Relaxed structures: Sr3Zr2NbO9

A uniaxial stress strained Sr3Zr2NbO9 along [11-20]. Positive strain is tensile. Indices refer to the conventional cell of the ordered crystal (P-3m1). On the cubic axes of the simpler crystal in which Zr and Nb aren't told apart, [11-20] is of the type <110>. The atoms and the rest of the lattice relaxed, so that the only stress is the imposed one.

Sr3Zr2NbO9 (P-3m1), +0.75% uniaxial strain along [11-20], relaxed in PBE (doubtful: the cells may differ in a second way, such as a distortion that only some of them made, so their differences needn't come from the stated change):
{"group": "C2/m", "cell": {"a": 10.111, "b": 5.893, "c": 7.141, "beta": 90.15}, "sites": [["Nb", "2b", 0, 0.5, 0], ["O", "2c", 0, 0, 0.5], ["O", "4f", 0.25, 0.25, 0.5], ["O", "4i", 0.163, 0.5, 0.8373], ["O", "8j", 0.0825, 0.255, 0.1614], ["Sr", "2d", 0, 0.5, 0.5], ["Sr", "4i", 0.1676, 0, 0.8322], ["Zr", "4i", 0.1667, 0, 0.3311]]}

Sr3Zr2NbO9 (P-3m1), +2.25% uniaxial strain along [11-20], relaxed in PBE (doubtful: the cells may differ in a second way, such as a distortion that only some of them made, so their differences needn't come from the stated change):
{"group": "C2/m", "cell": {"a": 10.057, "b": 5.98, "c": 7.105, "beta": 90.38}, "sites": [["Nb", "2c", 0, 0, 0.5], ["O", "2b", 0, 0.5, 0], ["O", "4e", 0.25, 0.25, 0], ["O", "4i", 0.1507, 0, 0.3178], ["O", "8j", 0.0942, 0.2452, 0.6509], ["Sr", "2a", 0, 0, 0], ["Sr", "4i", 0.1714, 0.5, 0.3306], ["Zr", "4i", 0.1688, 0.5, 0.8303]]}
